Computed properties of AlB3N3As (Pmm2)

The starting structure is that of BN (Fmm2), with 1/4 of the N replaced by As and 1/4 of the B replaced by Al in one ordered arrangement.

Method
We optimised the atoms and lattice with plane-wave PBE+D3(BJ) in VASP, keeping the symmetry.

Computing times, on virtual CPUs of a shared server
Method | k-points | One run
PBE+D3(BJ) (VASP) | 14×6×6 | 2.9 min on 1 CPU
LAK (VASP) | 14×6×6 | 4.6 min on 2 CPUs
One run is the wall time to compute the 8-atom cell from scratch, at fixed geometry with those k-points, plus any analysis of its bands, orbitals and charges, which differs between methods.

A machine-learned potential finds that this structure, once disturbed, distorts and gains at least 233 meV per atom.

Structure
The crystal is orthorhombic (Pmm2). Its primitive cell in POSCAR format:
AlB3N3As
1.0
2.728 0 0
0 6.2762 0
0 0 6.1882
B N Al As
3 3 1 1
Direct
0 0.5 0.6996
0.5 0 0.2828
0 0 0.7889
0 0.5 0.9213
0.5 0 0.7904
0 0 0.2738
0.5 0.5 0.103
0.5 0.5 0.4735

Al has 1 As at 2.29 and 2 N at 1.77 Å.

Properties
Formation energy (eV/atom): PBE+D3(BJ) gives −0.071
Volume per atom (Å³): PBE+D3(BJ) gives 13.24

It has no band gap in PBE+D3(BJ). The tight-binding model GFN1-xTB has no result, as it relaxes the crystal to another structure.